Relaxed structures: MgLaAg2

In MgLaAg2, every La atom was replaced by Zn, Y or Cd. Each began in the structure of MgLaAg2, and the atoms and the lattice relaxed within its symmetry.

MgLaAg2 (Fm-3m), relaxed in WC (GPAW):
{"group": "Fm-3m", "cell": {"a": 7.151}, "sites": [["Ag", "8c", 0.25, 0.25, 0.25], ["La", "4a", 0, 0, 0], ["Mg", "4b", 0, 0, 0.5]]}

MgLaAg2 (Fm-3m), relaxed in OFR2 (VASP):
{"group": "Fm-3m", "cell": {"a": 7.148}, "sites": [["Ag", "8c", 0.25, 0.25, 0.25], ["La", "4a", 0, 0, 0], ["Mg", "4b", 0, 0, 0.5]]}

MgLaAg2 (Fm-3m), relaxed in LAK (VASP):
{"group": "Fm-3m", "cell": {"a": 7.407}, "sites": [["Ag", "8c", 0.25, 0.25, 0.25], ["La", "4a", 0, 0, 0], ["Mg", "4b", 0, 0, 0.5]]}

MgLaAg2 (Fm-3m), relaxed in vdW-DF-cx (SIESTA):
{"group": "Fm-3m", "cell": {"a": 7.168}, "sites": [["Ag", "8c", 0.25, 0.25, 0.25], ["La", "4a", 0, 0, 0], ["Mg", "4b", 0, 0, 0.5]]}

MgZnAg2 (Fm-3m), relaxed in WC (GPAW):
{"group": "Fm-3m", "cell": {"a": 6.39}, "sites": [["Ag", "8c", 0.25, 0.25, 0.25], ["Mg", "4b", 0, 0, 0.5], ["Zn", "4a", 0, 0, 0]]}

MgZnAg2 (Fm-3m), relaxed in OFR2 (VASP):
{"group": "Fm-3m", "cell": {"a": 6.374}, "sites": [["Ag", "8c", 0.25, 0.25, 0.25], ["Mg", "4b", 0, 0, 0.5], ["Zn", "4a", 0, 0, 0]]}

MgZnAg2 (Fm-3m), relaxed in LAK (VASP):
{"group": "Fm-3m", "cell": {"a": 6.579}, "sites": [["Ag", "8c", 0.25, 0.25, 0.25], ["Mg", "4b", 0, 0, 0.5], ["Zn", "4a", 0, 0, 0]]}

MgZnAg2 (Fm-3m), relaxed in vdW-DF-cx (SIESTA):
{"group": "Fm-3m", "cell": {"a": 6.42}, "sites": [["Ag", "8c", 0.25, 0.25, 0.25], ["Mg", "4b", 0, 0, 0.5], ["Zn", "4a", 0, 0, 0]]}

MgYAg2 (Fm-3m), relaxed in WC (GPAW):
{"group": "Fm-3m", "cell": {"a": 6.898}, "sites": [["Ag", "8c", 0.25, 0.25, 0.25], ["Mg", "4b", 0, 0, 0.5], ["Y", "4a", 0, 0, 0]]}

MgYAg2 (Fm-3m), relaxed in OFR2 (VASP):
{"group": "Fm-3m", "cell": {"a": 6.898}, "sites": [["Ag", "8c", 0.25, 0.25, 0.25], ["Mg", "4b", 0, 0, 0.5], ["Y", "4a", 0, 0, 0]]}

MgYAg2 (Fm-3m), relaxed in LAK (VASP):
{"group": "Fm-3m", "cell": {"a": 7.108}, "sites": [["Ag", "8c", 0.25, 0.25, 0.25], ["Mg", "4b", 0, 0, 0.5], ["Y", "4a", 0, 0, 0]]}

MgYAg2 (Fm-3m), relaxed in vdW-DF-cx (SIESTA):
{"group": "Fm-3m", "cell": {"a": 6.917}, "sites": [["Ag", "8c", 0.25, 0.25, 0.25], ["Mg", "4b", 0, 0, 0.5], ["Y", "4a", 0, 0, 0]]}

MgCdAg2 (Fm-3m), relaxed in WC (GPAW):
{"group": "Fm-3m", "cell": {"a": 6.591}, "sites": [["Ag", "8c", 0.25, 0.25, 0.25], ["Cd", "4a", 0, 0, 0], ["Mg", "4b", 0, 0, 0.5]]}

MgCdAg2 (Fm-3m), relaxed in OFR2 (VASP):
{"group": "Fm-3m", "cell": {"a": 6.586}, "sites": [["Ag", "8c", 0.25, 0.25, 0.25], ["Cd", "4a", 0, 0, 0], ["Mg", "4b", 0, 0, 0.5]]}

MgCdAg2 (Fm-3m), relaxed in LAK (VASP):
{"group": "Fm-3m", "cell": {"a": 6.838}, "sites": [["Ag", "8c", 0.25, 0.25, 0.25], ["Cd", "4a", 0, 0, 0], ["Mg", "4b", 0, 0, 0.5]]}

MgCdAg2 (Fm-3m), relaxed in vdW-DF-cx (SIESTA):
{"group": "Fm-3m", "cell": {"a": 6.628}, "sites": [["Ag", "8c", 0.25, 0.25, 0.25], ["Cd", "4a", 0, 0, 0], ["Mg", "4b", 0, 0, 0.5]]}
